Relaxed structures: K2VCl3F

In K2VCl3F, every Cl atom was replaced by Br or I. Each began in the structure of K2VCl3F, and the atoms and the lattice relaxed within its symmetry.

K2VCl3F (Immm), spin-polarized, not the ground state, relaxed in r2SCAN+D3(BJ)-ATM (our DFT code):
{"group": "Immm", "cell": {"a": 4.125, "b": 4.934, "c": 15.838}, "sites": [["Cl", "2d", 0, 0.5, 0], ["Cl", "4i", 0, 0, 0.1589], ["F", "2b", 0, 0.5, 0.5], ["K", "4i", 0, 0, 0.3548], ["V", "2a", 0, 0, 0]]}

K2VCl3F (Immm), spin-polarized, not the ground state, relaxed in LDA (CP2K):
{"group": "Immm", "cell": {"a": 4.018, "b": 4.822, "c": 15.428}, "sites": [["Cl", "2d", 0, 0.5, 0], ["Cl", "4i", 0, 0, 0.1583], ["F", "2b", 0, 0.5, 0.5], ["K", "4i", 0, 0, 0.3547], ["V", "2a", 0, 0, 0]]}

K2VBr3F (Immm), spin-polarized, not the ground state, relaxed in PBEsol (our DFT code):
{"group": "Immm", "cell": {"a": 4.099, "b": 5.236, "c": 16.739}, "sites": [["Br", "2d", 0, 0.5, 0], ["Br", "4i", 0, 0, 0.1574], ["F", "2b", 0, 0.5, 0.5], ["K", "4i", 0, 0, 0.3531], ["V", "2a", 0, 0, 0]]}

K2VBr3F (Immm), spin-polarized, not the ground state, relaxed in r2SCAN (our DFT code):
{"group": "Immm", "cell": {"a": 4.153, "b": 5.294, "c": 16.976}, "sites": [["Br", "2d", 0, 0.5, 0], ["Br", "4i", 0, 0, 0.1587], ["F", "2b", 0, 0.5, 0.5], ["K", "4i", 0, 0, 0.3529], ["V", "2a", 0, 0, 0]]}

K2VBr3F (Immm), spin-polarized, not the ground state, relaxed in r2SCAN+D3(BJ)-ATM (our DFT code):
{"group": "Immm", "cell": {"a": 4.135, "b": 5.262, "c": 16.852}, "sites": [["Br", "2d", 0, 0.5, 0], ["Br", "4i", 0, 0, 0.1594], ["F", "2b", 0, 0.5, 0.5], ["K", "4i", 0, 0, 0.3529], ["V", "2a", 0, 0, 0]]}

K2VBr3F (Immm), spin-polarized, not the ground state, relaxed in LDA (CP2K):
{"group": "Immm", "cell": {"a": 4.002, "b": 5.186, "c": 16.435}, "sites": [["Br", "2d", 0, 0.5, 0], ["Br", "4i", 0, 0, 0.159], ["F", "2b", 0, 0.5, 0.5], ["K", "4i", 0, 0, 0.3523], ["V", "2a", 0, 0, 0]]}

K2VI3F (Immm), spin-polarized, relaxed in PBEsol (our DFT code):
{"group": "Immm", "cell": {"a": 4.125, "b": 5.712, "c": 18.133}, "sites": [["F", "2b", 0, 0.5, 0.5], ["I", "2d", 0, 0.5, 0], ["I", "4i", 0, 0, 0.157], ["K", "4i", 0, 0, 0.35], ["V", "2a", 0, 0, 0]]}

K2VI3F (Immm), spin-polarized, relaxed in r2SCAN (our DFT code):
{"group": "Immm", "cell": {"a": 4.213, "b": 5.77, "c": 18.46}, "sites": [["F", "2b", 0, 0.5, 0.5], ["I", "2d", 0, 0.5, 0], ["I", "4i", 0, 0, 0.1585], ["K", "4i", 0, 0, 0.3502], ["V", "2a", 0, 0, 0]]}

K2VI3F (Immm), spin-polarized, relaxed in r2SCAN+D3(BJ)-ATM (our DFT code):
{"group": "Immm", "cell": {"a": 4.193, "b": 5.729, "c": 18.307}, "sites": [["F", "2b", 0, 0.5, 0.5], ["I", "2d", 0, 0.5, 0], ["I", "4i", 0, 0, 0.1592], ["K", "4i", 0, 0, 0.3502], ["V", "2a", 0, 0, 0]]}

K2VI3F (Immm), spin-polarized, relaxed in LDA (CP2K):
{"group": "Immm", "cell": {"a": 4.046, "b": 5.648, "c": 17.797}, "sites": [["F", "2b", 0, 0.5, 0.5], ["I", "2d", 0, 0.5, 0], ["I", "4i", 0, 0, 0.1588], ["K", "4i", 0, 0, 0.3496], ["V", "2a", 0, 0, 0]]}

K2VBr3F (Immm), held on the lattice of K2VCl3F, spin-polarized, relaxed in HSE06 (our DFT code):
{"group": "Immm", "cell": {"a": 4.159, "b": 5.002, "c": 16.102}, "sites": [["Br", "2d", 0, 0.5, 0], ["Br", "4i", 0, 0, 0.1634], ["F", "2b", 0, 0.5, 0.5], ["K", "4i", 0, 0, 0.3546], ["V", "2a", 0, 0, 0]]}

K2VBr3F (Immm), held on the lattice of K2VCl3F, spin-polarized, relaxed in PBEsol (our DFT code):
{"group": "Immm", "cell": {"a": 4.107, "b": 4.895, "c": 15.749}, "sites": [["Br", "2d", 0, 0.5, 0], ["Br", "4i", 0, 0, 0.1634], ["F", "2b", 0, 0.5, 0.5], ["K", "4i", 0, 0, 0.3553], ["V", "2a", 0, 0, 0]]}

K2VBr3F (Immm), held on the lattice of K2VCl3F, spin-polarized, relaxed in r2SCAN (our DFT code):
{"group": "Immm", "cell": {"a": 4.143, "b": 4.96, "c": 15.947}, "sites": [["Br", "2d", 0, 0.5, 0], ["Br", "4i", 0, 0, 0.1642], ["F", "2b", 0, 0.5, 0.5], ["K", "4i", 0, 0, 0.3553], ["V", "2a", 0, 0, 0]]}

K2VBr3F (Immm), held on the lattice of K2VCl3F, spin-polarized, relaxed in r2SCAN+D3(BJ)-ATM (our DFT code):
{"group": "Immm", "cell": {"a": 4.126, "b": 4.934, "c": 15.836}, "sites": [["Br", "2d", 0, 0.5, 0], ["Br", "4i", 0, 0, 0.1647], ["F", "2b", 0, 0.5, 0.5], ["K", "4i", 0, 0, 0.3556], ["V", "2a", 0, 0, 0]]}

K2VBr3F (Immm), held on the lattice of K2VCl3F, spin-polarized, relaxed in LDA (CP2K):
{"group": "Immm", "cell": {"a": 4.018, "b": 4.821, "c": 15.425}, "sites": [["Br", "2d", 0, 0.5, 0], ["Br", "4i", 0, 0, 0.1649], ["F", "2b", 0, 0.5, 0.5], ["K", "4i", 0, 0, 0.3554], ["V", "2a", 0, 0, 0]]}
